Relaxed structures: BaSi2

The amount of Ca in BaSi2 was varied, by putting it in place of one Ba atom in cells of 54, 27 and 18 atoms. In each cell the atoms and the lattice relaxed.

BaSi2 (P-3m1), relaxed in MS-B86bl (VASP):
{"group": "P-3m1", "cell": {"a": 4.053, "c": 5.414}, "sites": [["Ba", "1a", 0, 0, 0], ["Si", "2d", "1/3", "2/3", 0.4335]]}

BaSi2 (P-3m1), relaxed in r2SCAN+D4 (VASP):
{"group": "P-3m1", "cell": {"a": 4.043, "c": 5.349}, "sites": [["Ba", "1a", 0, 0, 0], ["Si", "2d", "1/3", "2/3", 0.4364]]}

BaSi2 (P-3m1), relaxed in HSE12s (our DFT code):
{"group": "P-3m1", "cell": {"a": 4.041, "c": 5.377}, "sites": [["Ba", "1a", 0, 0, 0], ["Si", "2d", "1/3", "2/3", 0.4331]]}

BaSi2 (P-3m1), relaxed in HSE06 (our DFT code):
{"group": "P-3m1", "cell": {"a": 4.046, "c": 5.376}, "sites": [["Ba", "1a", 0, 0, 0], ["Si", "2d", "1/3", "2/3", 0.4316]]}

BaSi2 (P-3m1), relaxed in optB88-vdW (CP2K):
{"group": "P-3m1", "cell": {"a": 4.076, "c": 5.412}, "sites": [["Ba", "1a", 0, 0, 0], ["Si", "2d", "1/3", "2/3", 0.4298]]}

Ca substituting for Ba in BaSi2 (P-3m1), 5.56% Ca, relaxed in r2SCAN (our DFT code):
{"group": "R-3m", "cell": {"a": 12.141, "c": 32.152}, "sites": [["Ba", "3b", 0, 0, 0.5], ["Ba", "6c", 0, 0, 0.1683], ["Ba", "6c", 0, 0, 0.3336], ["Ba", "18f", 0, 0.3322, 0], ["Ba", "18g", 0, 0.3334, 0.5], ["Ca", "3a", 0, 0, 0], ["Si", "18h", 0.1078, 0.5539, 0.4257], ["Si", "18h", 0.1081, 0.2163, 0.9295], ["Si", "18h", 0.1105, 0.5553, 0.2602], ["Si", "18h", 0.1108, 0.2215, 0.0947], ["Si", "18h", 0.1108, 0.5554, 0.0939], ["Si", "18h", 0.1111, 0.5555, 0.9275]]}

Ca substituting for Ba in BaSi2 (P-3m1), 5.56% Ca, relaxed in PBEsol (our DFT code):
{"group": "R-3m", "cell": {"a": 12.083, "c": 31.111}, "sites": [["Ba", "3b", 0, 0, 0.5], ["Ba", "6c", 0, 0, 0.1681], ["Ba", "6c", 0, 0, 0.3335], ["Ba", "18f", 0, 0.3328, 0], ["Ba", "18g", 0, 0.3335, 0.5], ["Ca", "3a", 0, 0, 0], ["Si", "18h", 0.1076, 0.5538, 0.4251], ["Si", "18h", 0.1083, 0.2167, 0.9292], ["Si", "18h", 0.1105, 0.5552, 0.2596], ["Si", "18h", 0.1108, 0.5554, 0.0931], ["Si", "18h", 0.1108, 0.2216, 0.0941], ["Si", "18h", 0.111, 0.222, 0.2599]]}

Ca substituting for Ba in BaSi2 (P-3m1), 5.56% Ca, relaxed in HSE06 (our DFT code):
{"group": "R-3m", "cell": {"a": 12.107, "c": 32.155}, "sites": [["Ba", "3b", 0, 0, 0.5], ["Ba", "6c", 0, 0, 0.1686], ["Ba", "6c", 0, 0, 0.3337], ["Ba", "18f", 0, 0.3317, 0], ["Ba", "18g", 0, 0.3335, 0.5], ["Ca", "3a", 0, 0, 0], ["Si", "18h", 0.1079, 0.5539, 0.4261], ["Si", "18h", 0.1081, 0.2162, 0.9298], ["Si", "18h", 0.1105, 0.5552, 0.2609], ["Si", "18h", 0.1108, 0.5554, 0.0947], ["Si", "18h", 0.1108, 0.2216, 0.0955], ["Si", "18h", 0.1109, 0.5554, 0.9284]]}

Ca substituting for Ba in BaSi2 (P-3m1), 11.1% Ca, relaxed in r2SCAN (our DFT code):
{"group": "R-3m", "cell": {"a": 12.123, "c": 16.045}, "sites": [["Ba", "6c", 0, 0, 0.3342], ["Ba", "18f", 0, 0.3323, 0], ["Ca", "3a", 0, 0, 0], ["Si", "18h", 0.1097, 0.2194, 0.8566], ["Si", "18h", 0.1104, 0.5552, 0.1877], ["Si", "18h", 0.111, 0.2221, 0.1896]]}

Ca substituting for Ba in BaSi2 (P-3m1), 11.1% Ca, relaxed in PBEsol (our DFT code):
{"group": "R-3m", "cell": {"a": 12.078, "c": 15.443}, "sites": [["Ba", "6c", 0, 0, 0.3343], ["Ba", "18f", 0, 0.3327, 0], ["Ca", "3a", 0, 0, 0], ["Si", "18h", 0.1101, 0.2202, 0.8553], ["Si", "18h", 0.1105, 0.5553, 0.1849], ["Si", "18h", 0.111, 0.2219, 0.1868]]}

Ca substituting for Ba in BaSi2 (P-3m1), 11.1% Ca, relaxed in HSE06 (our DFT code):
{"group": "R-3m", "cell": {"a": 12.086, "c": 16.046}, "sites": [["Ba", "6c", 0, 0, 0.3346], ["Ba", "18f", 0, 0.3316, 0], ["Ca", "3a", 0, 0, 0], ["Si", "18h", 0.1096, 0.2193, 0.8566], ["Si", "18h", 0.1104, 0.5552, 0.1888], ["Si", "18h", 0.1109, 0.5555, 0.8582]]}

Ca substituting for Ba in BaSi2 (P-3m1), 16.7% Ca, relaxed in r2SCAN (our DFT code):
{"group": "P-31m", "cell": {"a": 6.985, "c": 10.621}, "sites": [["Ba", "1b", 0, 0, 0.5], ["Ba", "2c", "1/3", "2/3", 0], ["Ba", "2d", "1/3", "2/3", 0.5], ["Ca", "1a", 0, 0, 0], ["Si", "6k", 0, 0.3257, 0.2117], ["Si", "6k", 0, 0.3379, 0.7207]]}

Ca substituting for Ba in BaSi2 (P-3m1), 16.7% Ca, relaxed in PBEsol (our DFT code):
{"group": "P-31m", "cell": {"a": 6.95, "c": 10.288}, "sites": [["Ba", "1b", 0, 0, 0.5], ["Ba", "2c", "1/3", "2/3", 0], ["Ba", "2d", "1/3", "2/3", 0.5], ["Ca", "1a", 0, 0, 0], ["Si", "6k", 0, 0.326, 0.2132], ["Si", "6k", 0, 0.3383, 0.7223]]}

Ca substituting for Ba in BaSi2 (P-3m1), 16.7% Ca, relaxed in LDA (GPAW):
{"group": "P-31m", "cell": {"a": 6.916, "c": 10.219}, "sites": [["Ba", "1b", 0, 0, 0.5], ["Ba", "2c", "1/3", "2/3", 0], ["Ba", "2d", "1/3", "2/3", 0.5], ["Ca", "1a", 0, 0, 0], ["Si", "6k", 0, 0.3256, 0.2134], ["Si", "6k", 0, 0.3384, 0.7231]]}

Ca substituting for Ba in BaSi2 (P-3m1), 16.7% Ca, relaxed in MS-B86bl (VASP):
{"group": "P-31m", "cell": {"a": 6.98, "c": 10.704}, "sites": [["Ba", "1b", 0, 0, 0.5], ["Ba", "2c", "1/3", "2/3", 0], ["Ba", "2d", "1/3", "2/3", 0.5], ["Ca", "1a", 0, 0, 0], ["Si", "6k", 0, 0.3262, 0.2115], ["Si", "6k", 0, 0.3379, 0.7195]]}

Ca substituting for Ba in BaSi2 (P-3m1), 16.7% Ca, relaxed in r2SCAN+D4 (VASP):
{"group": "P-31m", "cell": {"a": 6.963, "c": 10.566}, "sites": [["Ba", "1b", 0, 0, 0.5], ["Ba", "2c", "1/3", "2/3", 0], ["Ba", "2d", "1/3", "2/3", 0.5], ["Ca", "1a", 0, 0, 0], ["Si", "6k", 0, 0.3258, 0.2119], ["Si", "6k", 0, 0.3379, 0.7209]]}

Ca substituting for Ba in BaSi2 (P-3m1), 16.7% Ca, relaxed in HSE12s (our DFT code):
{"group": "P-31m", "cell": {"a": 6.957, "c": 10.632}, "sites": [["Ba", "1b", 0, 0, 0.5], ["Ba", "2c", "1/3", "2/3", 0], ["Ba", "2d", "1/3", "2/3", 0.5], ["Ca", "1a", 0, 0, 0], ["Si", "6k", 0, 0.326, 0.2111], ["Si", "6k", 0, 0.3379, 0.7193]]}

Ca substituting for Ba in BaSi2 (P-3m1), 16.7% Ca, relaxed in HSE06 (our DFT code):
{"group": "P-31m", "cell": {"a": 6.963, "c": 10.625}, "sites": [["Ba", "1b", 0, 0, 0.5], ["Ba", "2c", "1/3", "2/3", 0], ["Ba", "2d", "1/3", "2/3", 0.5], ["Ca", "1a", 0, 0, 0], ["Si", "6k", 0, 0.3258, 0.2105], ["Si", "6k", 0, 0.338, 0.7188]]}

Ca substituting for Ba in BaSi2 (P-3m1), 16.7% Ca, relaxed in optB88-vdW (CP2K):
{"group": "P-31m", "cell": {"a": 7.009, "c": 10.709}, "sites": [["Ba", "1b", 0, 0, 0.5], ["Ba", "2c", "1/3", "2/3", 0], ["Ba", "2d", "1/3", "2/3", 0.5], ["Ca", "1a", 0, 0, 0], ["Si", "6k", 0, 0.3242, 0.2081], ["Si", "6k", 0, 0.3379, 0.7181]]}
